Relaxed structures: SrIn2O4

Biaxial strain was applied to SrIn2O4 in the (001) plane. Positive strain is tensile. Indices refer to the conventional cell of the ordered crystal (Ama2). The atoms and the rest of the lattice relaxed, so that the only stress is the imposed one.

SrIn2O4 (Ama2), unstable to distortion according to a learned potential, relaxed in r2SCAN (VASP):
{"group": "Ama2", "cell": {"a": 8.946, "b": 9.385, "c": 5.874}, "sites": [["In", "8c", 0.0476, 0.3189, 0.0217], ["O", "4a", 0, 0, 0.7094], ["O", "4b", 0.25, 0.2549, 0.1615], ["O", "8c", 0.0719, 0.3398, 0.6798], ["Sr", "4b", 0.25, 0.4865, 0.4763]]}

SrIn2O4 (Ama2), -0.75% biaxial strain in the (001) plane, relaxed in r2SCAN (VASP):
{"group": "Ama2", "cell": {"a": 8.881, "b": 9.316, "c": 5.897}, "sites": [["In", "8c", 0.047, 0.3186, 0.0207], ["O", "4a", 0, 0, 0.7102], ["O", "4b", 0.25, 0.2536, 0.1617], ["O", "8c", 0.0726, 0.3404, 0.6809], ["Sr", "4b", 0.25, 0.4875, 0.4753]]}

SrIn2O4 (Ama2), -0.75% biaxial strain in the (001) plane, relaxed in PBEsol (GPAW):
{"group": "Ama2", "cell": {"a": 8.835, "b": 9.251, "c": 5.871}, "sites": [["In", "8c", 0.047, 0.3185, 0.0203], ["O", "4a", 0, 0, 0.7125], ["O", "4b", 0.25, 0.2521, 0.1629], ["O", "8c", 0.0732, 0.3413, 0.6802], ["Sr", "4b", 0.25, 0.4874, 0.474]]}

SrIn2O4 (Ama2), +0.75% biaxial strain in the (001) plane, relaxed in r2SCAN (VASP):
{"group": "Ama2", "cell": {"a": 9.015, "b": 9.457, "c": 5.85}, "sites": [["In", "8c", 0.0483, 0.3193, 0.0228], ["O", "4a", 0, 0, 0.7084], ["O", "4b", 0.25, 0.2572, 0.1621], ["O", "8c", 0.0711, 0.339, 0.6787], ["Sr", "4b", 0.25, 0.4848, 0.4768]]}

SrIn2O4 (Ama2), +0.75% biaxial strain in the (001) plane, relaxed in PBEsol (GPAW):
{"group": "Ama2", "cell": {"a": 8.969, "b": 9.391, "c": 5.823}, "sites": [["In", "8c", 0.0485, 0.3192, 0.0223], ["O", "4a", 0, 0, 0.7109], ["O", "4b", 0.25, 0.2557, 0.1636], ["O", "8c", 0.0715, 0.34, 0.6778], ["Sr", "4b", 0.25, 0.4847, 0.4756]]}

SrIn2O4 (Ama2), +1.5% biaxial strain in the (001) plane, relaxed in r2SCAN (VASP):
{"group": "Ama2", "cell": {"a": 9.082, "b": 9.527, "c": 5.829}, "sites": [["In", "8c", 0.049, 0.3197, 0.0237], ["O", "4a", 0, 0, 0.7074], ["O", "4b", 0.25, 0.2608, 0.1639], ["O", "8c", 0.0703, 0.3381, 0.6777], ["Sr", "4b", 0.25, 0.4821, 0.4762]]}

SrIn2O4 (Ama2), +1.5% biaxial strain in the (001) plane, relaxed in PBEsol (GPAW):
{"group": "Ama2", "cell": {"a": 9.035, "b": 9.461, "c": 5.804}, "sites": [["In", "8c", 0.0491, 0.3197, 0.0232], ["O", "4a", 0, 0, 0.71], ["O", "4b", 0.25, 0.2606, 0.1665], ["O", "8c", 0.0708, 0.339, 0.6768], ["Sr", "4b", 0.25, 0.4812, 0.474]]}

SrIn2O4 (Ama2), +1.5% biaxial strain in the (001) plane, other dimensions held, relaxed in r2SCAN (VASP):
{"group": "Ama2", "cell": {"a": 9.082, "b": 9.527, "c": 5.873}, "sites": [["In", "8c", 0.0488, 0.3196, 0.0233], ["O", "4a", 0, 0, 0.7063], ["O", "4b", 0.25, 0.262, 0.1636], ["O", "8c", 0.0703, 0.3375, 0.6793], ["Sr", "4b", 0.25, 0.4801, 0.4753]]}

SrIn2O4 (Ama2), +1.5% biaxial strain in the (001) plane, other dimensions held, relaxed in PBEsol (GPAW):
{"group": "Ama2", "cell": {"a": 9.035, "b": 9.461, "c": 5.847}, "sites": [["In", "8c", 0.049, 0.3197, 0.0227], ["O", "4a", 0, 0, 0.7088], ["O", "4b", 0.25, 0.262, 0.1664], ["O", "8c", 0.0707, 0.3383, 0.6783], ["Sr", "4b", 0.25, 0.4789, 0.4729]]}
